Monoclinic TaNb2W3C5 from first principles

TaNb2W3C5 was derived from Nb3W3C5 (Cm; itself made from Nb6C5 by substitution) by replacing 33.3% of the Nb by Ta in an ordered pattern.

Method
PBEsol: plane-wave DFT (VASP), gave the structure
PET-OMAD-S: machine-learned potential, relaxed for itself

Computing times, on virtual CPUs of a shared server
Method | k-points | One run
PBEsol (VASP) | 7×7×6 | not given
r2SCAN (GPAW) | 7×7×6 | 5.5 min on 8 CPUs
PET-OMAD-S | n/a | under 1 s on 1 CPU
One run is the wall time to compute the 11-atom cell from scratch, at fixed geometry with those k-points, plus any analysis of its bands, orbitals and charges, which differs between methods.

The density of states is a broadened average over interpolated bands, and can be 20% or more from the value at the Fermi level itself. The formation energy's elemental references include diamond-cubic C. The k-mesh alone can make changes of about 3% in the density of states, so its trend here is hardly resolved.

Structure
data_TaNb2W3C5
_symmetry_space_group_name_H-M 'Cm'
_symmetry_Int_Tables_number 8
_cell_length_a 5.383
_cell_length_b 9.343
_cell_length_c 5.337
_cell_angle_alpha 90
_cell_angle_beta 110.14
_cell_angle_gamma 90
loop_
_atom_site_label
_atom_site_fract_x
_atom_site_fract_y
_atom_site_fract_z
C1 0.4922 0 0.4949
C2 0.0023 0.3351 0.0034
C3 0.0009 0.163 0.4914
Ta1 0.2623 0 0.7398
Nb1 0.244 0.3264 0.7452
W1 0.7334 0 0.2679
W2 0.2589 0.1753 0.2588

Properties
Property | PBEsol | PET-OMAD-S
Formation energy (eV/atom) | −0.315 | −0.311
Volume per atom (Å³) | 11.45 | 11.22
Bulk modulus (GPa) | n/a | 309
Density of states within 0.4 eV of E_F (states/eV per atom) | 0.39 | n/a

It has no band gap in PBEsol, and the states at the Fermi level are mainly W d and Nb d.

Stability
At 0 K, PET-OMAD-S finds no imaginary vibration at the zone centre. Its PBEsol energy of mixing from Nb3W3C5 and Ta3W3C5 in the Cm structure is −4 meV/atom.